Relaxed structures: BiGaTeO6

In BiGaTeO6, every Te atom was replaced by S, Se or W. Each began in the structure of BiGaTeO6, and the atoms and the lattice relaxed within its symmetry.

BiGaTeO6 (P312), relaxed in PBEsol (VASP):
{"group": "P312", "cell": {"a": 5.18, "c": 4.99}, "sites": [["Bi", "1a", 0, 0, 0], ["Ga", "1d", "1/3", "2/3", 0.5], ["O", "6l", 0.3733, 0.0062, 0.2827], ["Te", "1f", "2/3", "1/3", 0.5]]}

BiGaTeO6 (P312), relaxed in LDA (GPAW):
{"group": "P312", "cell": {"a": 5.137, "c": 4.928}, "sites": [["Bi", "1a", 0, 0, 0], ["Ga", "1d", "1/3", "2/3", 0.5], ["O", "6l", 0.375, 0.0102, 0.2821], ["Te", "1f", "2/3", "1/3", 0.5]]}

BiGaTeO6 (P312), relaxed in SCAN+rVV10 (VASP):
{"group": "P312", "cell": {"a": 5.164, "c": 4.968}, "sites": [["Bi", "1a", 0, 0, 0], ["Ga", "1d", "1/3", "2/3", 0.5], ["O", "6l", 0.3746, 0.0072, 0.2836], ["Te", "1f", "2/3", "1/3", 0.5]]}

BiGaSO6 (P312), relaxed in PBEsol (VASP):
{"group": "P312", "cell": {"a": 4.891, "c": 4.898}, "sites": [["Bi", "1a", 0, 0, 0], ["Ga", "1d", "1/3", "2/3", 0.5], ["O", "6l", 0.3985, 0.0408, 0.3001], ["S", "1f", "2/3", "1/3", 0.5]]}

BiGaSO6 (P312), relaxed in LDA (GPAW):
{"group": "P312", "cell": {"a": 4.873, "c": 4.839}, "sites": [["Bi", "1a", 0, 0, 0], ["Ga", "1d", "1/3", "2/3", 0.5], ["O", "6l", 0.3986, 0.0434, 0.2985], ["S", "1f", "2/3", "1/3", 0.5]]}

BiGaSO6 (P312), relaxed in SCAN+rVV10 (VASP):
{"group": "P312", "cell": {"a": 4.877, "c": 4.888}, "sites": [["Bi", "1a", 0, 0, 0], ["Ga", "1d", "1/3", "2/3", 0.5], ["O", "6l", 0.3987, 0.0411, 0.301], ["S", "1f", "2/3", "1/3", 0.5]]}

BiGaSeO6 (P312), relaxed in PBEsol (VASP):
{"group": "P312", "cell": {"a": 5.029, "c": 4.959}, "sites": [["Bi", "1a", 0, 0, 0], ["Ga", "1d", "1/3", "2/3", 0.5], ["O", "6l", 0.3861, 0.022, 0.2894], ["Se", "1f", "2/3", "1/3", 0.5]]}

BiGaSeO6 (P312), relaxed in LDA (GPAW):
{"group": "P312", "cell": {"a": 5.004, "c": 4.899}, "sites": [["Bi", "1a", 0, 0, 0], ["Ga", "1d", "1/3", "2/3", 0.5], ["O", "6l", 0.3864, 0.0245, 0.2878], ["Se", "1f", "2/3", "1/3", 0.5]]}

BiGaSeO6 (P312), relaxed in SCAN+rVV10 (VASP):
{"group": "P312", "cell": {"a": 5.016, "c": 4.948}, "sites": [["Bi", "1a", 0, 0, 0], ["Ga", "1d", "1/3", "2/3", 0.5], ["O", "6l", 0.3866, 0.0224, 0.2903], ["Se", "1f", "2/3", "1/3", 0.5]]}

BiGaWO6 (P312), relaxed in r2SCAN (VASP) (doubtful: two programs disagree under PBEsol):
{"group": "P312", "cell": {"a": 5.172, "c": 4.957}, "sites": [["Bi", "1a", 0, 0, 0], ["Ga", "1d", "1/3", "2/3", 0.5], ["O", "6l", 0.3756, 0.0075, 0.2835], ["W", "1f", "2/3", "1/3", 0.5]]}

BiGaWO6 (P312), relaxed in LDA (GPAW):
{"group": "P312", "cell": {"a": 5.134, "c": 4.867}, "sites": [["Bi", "1a", 0, 0, 0], ["Ga", "1d", "1/3", "2/3", 0.5], ["O", "6l", 0.3768, 0.0107, 0.2803], ["W", "1f", "2/3", "1/3", 0.5]]}

BiGaWO6 (P312), relaxed in SCAN+rVV10 (VASP):
{"group": "P312", "cell": {"a": 5.158, "c": 4.925}, "sites": [["Bi", "1a", 0, 0, 0], ["Ga", "1d", "1/3", "2/3", 0.5], ["O", "6l", 0.3763, 0.0074, 0.2824], ["W", "1f", "2/3", "1/3", 0.5]]}

BiGaSeO6 (P312), held on the lattice of BiGaTeO6, relaxed in HSE06 (VASP):
{"group": "P312", "cell": {"a": 5.155, "c": 5.015}, "sites": [["Bi", "1a", 0, 0, 0], ["Ga", "1d", "1/3", "2/3", 0.5], ["O", "6l", 0.3888, 0.0276, 0.2965], ["Se", "1f", "2/3", "1/3", 0.5]]}

BiGaSeO6 (P312), held on the lattice of BiGaTeO6, relaxed in PBEsol (VASP):
{"group": "P312", "cell": {"a": 5.18, "c": 4.99}, "sites": [["Bi", "1a", 0, 0, 0], ["Ga", "1d", "1/3", "2/3", 0.5], ["O", "6l", 0.3875, 0.0237, 0.292], ["Se", "1f", "2/3", "1/3", 0.5]]}

BiGaSeO6 (P312), held on the lattice of BiGaTeO6, relaxed in LDA (GPAW):
{"group": "P312", "cell": {"a": 5.137, "c": 4.929}, "sites": [["Bi", "1a", 0, 0, 0], ["Ga", "1d", "1/3", "2/3", 0.5], ["O", "6l", 0.3875, 0.0254, 0.2906], ["Se", "1f", "2/3", "1/3", 0.5]]}

BiGaSeO6 (P312), held on the lattice of BiGaTeO6, relaxed in SCAN+rVV10 (VASP):
{"group": "P312", "cell": {"a": 5.164, "c": 4.968}, "sites": [["Bi", "1a", 0, 0, 0], ["Ga", "1d", "1/3", "2/3", 0.5], ["O", "6l", 0.388, 0.0238, 0.2925], ["Se", "1f", "2/3", "1/3", 0.5]]}
